Relaxed structures: MgCoB

One point defect at a time was put into MgCoB: Co-on-B antisite; Mg vacancy; Co vacancy. The perfect cell has 24 atoms. Its lattice was held, and the atoms relaxed.

MgCoB (P4/nmm), relaxed in PBEsol:
{"group": "P4/nmm", "origin": 2, "cell": {"a": 3.49, "c": 5.628}, "sites": [["B", "2c", 0.25, 0.25, 0.8243], ["Co", "2a", 0.25, 0.75, 0], ["Mg", "2c", 0.25, 0.25, 0.3438]]}

MgCoB (P4/nmm), relaxed in r2SCAN+rVV10:
{"group": "P4/nmm", "origin": 2, "cell": {"a": 3.491, "c": 5.636}, "sites": [["B", "2c", 0.25, 0.25, 0.8245], ["Co", "2a", 0.25, 0.75, 0], ["Mg", "2c", 0.25, 0.25, 0.3421]]}

A neutral Co-on-B antisite in MgCoB (P4/nmm), 24-atom cell, spin-polarized, relaxed in r2SCAN:
{"group": "I4mm", "cell": {"a": 6.994, "c": 11.329}, "sites": [["B", "2a", 0, 0, 0.9135], ["B", "4b", 0, 0.5, 0.4139], ["B", "8c", 0.2485, 0.2485, 0.0869], ["Co", "2a", 0, 0, 0.3882], ["Co", "8d", 0, 0.2494, 0.0005], ["Co", "8d", 0, 0.2587, 0.5057], ["Mg", "2a", 0, 0, 0.1676], ["Mg", "2a", 0, 0, 0.6686], ["Mg", "4b", 0, 0.5, 0.1756], ["Mg", "8c", 0.2452, 0.2452, 0.8278]]}

A neutral Co-on-B antisite in MgCoB (P4/nmm), 24-atom cell, spin-polarized, relaxed in PBEsol:
{"group": "I4mm", "cell": {"a": 6.981, "c": 11.255}, "sites": [["B", "2a", 0, 0, 0.9107], ["B", "4b", 0, 0.5, 0.414], ["B", "8c", 0.2485, 0.2485, 0.0877], ["Co", "2a", 0, 0, 0.3858], ["Co", "8d", 0, 0.2494, 0.0001], ["Co", "8d", 0, 0.2572, 0.5059], ["Mg", "2a", 0, 0, 0.1678], ["Mg", "2a", 0, 0, 0.671], ["Mg", "4b", 0, 0.5, 0.1763], ["Mg", "8c", 0.2463, 0.2463, 0.8272]]}

A neutral Co-on-B antisite in MgCoB (P4/nmm), 24-atom cell, spin-polarized, relaxed in r2SCAN+rVV10:
{"group": "I4mm", "cell": {"a": 6.982, "c": 11.273}, "sites": [["B", "2a", 0, 0, 0.9122], ["B", "4b", 0, 0.5, 0.4127], ["B", "8c", 0.2484, 0.2484, 0.0879], ["Co", "2a", 0, 0, 0.3885], ["Co", "8d", 0, 0.2495, 0.0004], ["Co", "8d", 0, 0.2586, 0.5056], ["Mg", "2a", 0, 0, 0.1677], ["Mg", "2a", 0, 0, 0.6692], ["Mg", "4b", 0, 0.5, 0.1761], ["Mg", "8c", 0.2451, 0.2451, 0.8273]]}

A neutral Mg vacancy in MgCoB (P4/nmm), 24-atom cell, relaxed in r2SCAN:
{"group": "I4mm", "cell": {"a": 6.994, "c": 11.329}, "sites": [["B", "2a", 0, 0, 0.4262], ["B", "2a", 0, 0, 0.9161], ["B", "4b", 0, 0.5, 0.4122], ["B", "8c", 0.2489, 0.2489, 0.585], ["Co", "8d", 0, 0.2476, 0.0038], ["Co", "8d", 0, 0.2507, 0.4976], ["Mg", "2a", 0, 0, 0.6708], ["Mg", "4b", 0, 0.5, 0.1698], ["Mg", "8c", 0.2486, 0.2486, 0.3264]]}

A neutral Mg vacancy in MgCoB (P4/nmm), 24-atom cell, relaxed in PBEsol:
{"group": "I4mm", "cell": {"a": 6.981, "c": 11.255}, "sites": [["B", "2a", 0, 0, 0.4254], ["B", "2a", 0, 0, 0.9142], ["B", "4b", 0, 0.5, 0.412], ["B", "8c", 0.2494, 0.2494, 0.5859], ["Co", "8d", 0, 0.2475, 0.003], ["Co", "8d", 0, 0.2508, 0.4986], ["Mg", "2a", 0, 0, 0.6729], ["Mg", "4b", 0, 0.5, 0.1711], ["Mg", "8c", 0.2459, 0.2459, 0.3248]]}

A neutral Mg vacancy in MgCoB (P4/nmm), 24-atom cell, relaxed in r2SCAN+rVV10:
{"group": "I4mm", "cell": {"a": 6.982, "c": 11.273}, "sites": [["B", "2a", 0, 0, 0.4253], ["B", "2a", 0, 0, 0.915], ["B", "4b", 0, 0.5, 0.4116], ["B", "8c", 0.249, 0.249, 0.5859], ["Co", "8d", 0, 0.2475, 0.0037], ["Co", "8d", 0, 0.2506, 0.4978], ["Mg", "2a", 0, 0, 0.6716], ["Mg", "4b", 0, 0.5, 0.1703], ["Mg", "8c", 0.2476, 0.2476, 0.3257]]}

A neutral Co vacancy in MgCoB (P4/nmm), 24-atom cell, relaxed in r2SCAN:
{"group": "I-4m2", "cell": {"a": 6.994, "c": 11.329}, "sites": [["B", "8i", 0, 0.25, 0.0892], ["B", "8i", 0, 0.2591, 0.5879], ["Co", "2a", 0, 0, 0], ["Co", "4f", 0, 0.5, 0.0011], ["Co", "8g", 0.2476, 0.2476, 0.5], ["Mg", "8i", 0, 0.2375, 0.3341], ["Mg", "8i", 0, 0.2449, 0.828]]}

A neutral Co vacancy in MgCoB (P4/nmm), 24-atom cell, relaxed in PBEsol:
{"group": "I-4m2", "cell": {"a": 6.981, "c": 11.255}, "sites": [["B", "8i", 0, 0.2499, 0.5897], ["B", "8i", 0, 0.2578, 0.0884], ["Co", "2b", 0, 0, 0.5], ["Co", "4f", 0, 0.5, 0.5007], ["Co", "8g", 0.2476, 0.2476, 0], ["Mg", "8i", 0, 0.2387, 0.8327], ["Mg", "8i", 0, 0.2452, 0.3269]]}

A neutral Co vacancy in MgCoB (P4/nmm), 24-atom cell, relaxed in r2SCAN+rVV10:
{"group": "I-4m2", "cell": {"a": 6.982, "c": 11.273}, "sites": [["B", "8i", 0, 0.25, 0.59], ["B", "8i", 0, 0.2588, 0.0886], ["Co", "2b", 0, 0, 0.5], ["Co", "4f", 0, 0.5, 0.5011], ["Co", "8g", 0.2476, 0.2476, 0], ["Mg", "8i", 0, 0.2378, 0.8336], ["Mg", "8i", 0, 0.245, 0.3276]]}
